Magnetic moments of Gd2Pd2In (P4/mbm)

The starting structure is Materials Project mp-20654.

Method
VASP relaxed the atoms and the lattice in PBE+U, with PBE PAW potentials (Pd, In_d, Gd), a 520 eV cutoff, Gaussian smearing of 0.1 eV, U = 6 eV on Gd f and 7×4×2 k-points along the computed cell's own vectors. The spins are collinear and spin–orbit coupling is left out, so no moment has an orbital part. An atom's moment is the part within a sphere round it, so the atoms' moments needn't add up to the cell's. In a test, a search of spin orders like the one below ended with antiparallel spins for three in four known antiferromagnets, and with parallel ones for seven in eight ferromagnets.

Computing times, on virtual CPUs of a shared Intel Xeon server
Method | k-points | Work | Runs | Total CPU time
PBE+U (VASP) | 7×4×2 | 1 cell of 20 atoms, relaxed | 8 | 62 h
A total includes any relaxation, mostly from another method's geometry, and further runs for band edges, spin states, other properties or references, whose cells and meshes can differ.

The PBE+U formation energy is against the pure elements, each relaxed by the same method, and has no fitted corrections. In a test on known compounds, such values lay typically 0.05 eV per atom from measured enthalpies, and over 0.18 in one case of ten. It doesn't show whether the crystal is stable against other compounds.

Structure
The crystal is tetragonal (P4/mbm). Its 20-atom cell in fractional coordinates:
a, b, c = 3.789, 7.799, 15.597 Å; α, β, γ = 90°, 90°, 90°
Pd 0 0.1276 0.1862
Pd 0 0.3724 0.4362
Pd 0 0.6276 0.0638
Pd 0 0.8724 0.3138
Pd 0 0.1276 0.6862
Pd 0 0.3724 0.9362
Pd 0 0.6276 0.5638
Pd 0 0.8724 0.8138
In 0 0 0
In 0 0.5 0.25
In 0 0 0.5
In 0 0.5 0.75
Gd 0.5 0.8253 0.1626
Gd 0.5 0.6747 0.4126
Gd 0.5 0.3253 0.0874
Gd 0.5 0.1747 0.3374
Gd 0.5 0.8253 0.6626
Gd 0.5 0.6747 0.9126
Gd 0.5 0.3253 0.5874
Gd 0.5 0.1747 0.8374

Spin moments in μB, in the same order of atoms:
PBE+U: −0.02 0.00 0.00 −0.02 0.02 0.00 0.00 0.02 0.00 −0.01 0.00 0.01 6.93 6.92 6.92 6.93 −6.93 −6.92 −6.92 −6.93

Results
Property | Method and value
Net spin moment of the 20-atom cell | PBE+U gives 0.00 μB
Formation energy | PBE+U gives −0.813 eV/atom
Volume | PBE+U gives 23.05 Å³ per atom

In PBE+U the state given has antiparallel spins that cancel, and no gap or one of under 0.1 eV. Its spins started with sizes of 7 μB on Gd. The cell was doubled to hold this order. The crystal was first relaxed from a start with parallel spins, and two other patterns of signs were then tried at that geometry. The lower lay 6 meV per atom of Gd below the first state, so it was relaxed in its turn and is the one given. The first had parallel spins, with a net moment of 57.66 μB for this cell. So small a difference leaves the true order open. The relaxation kept the symmetry of the atoms and their starting spins. Any distortions of under 0.02 Å were then averaged out.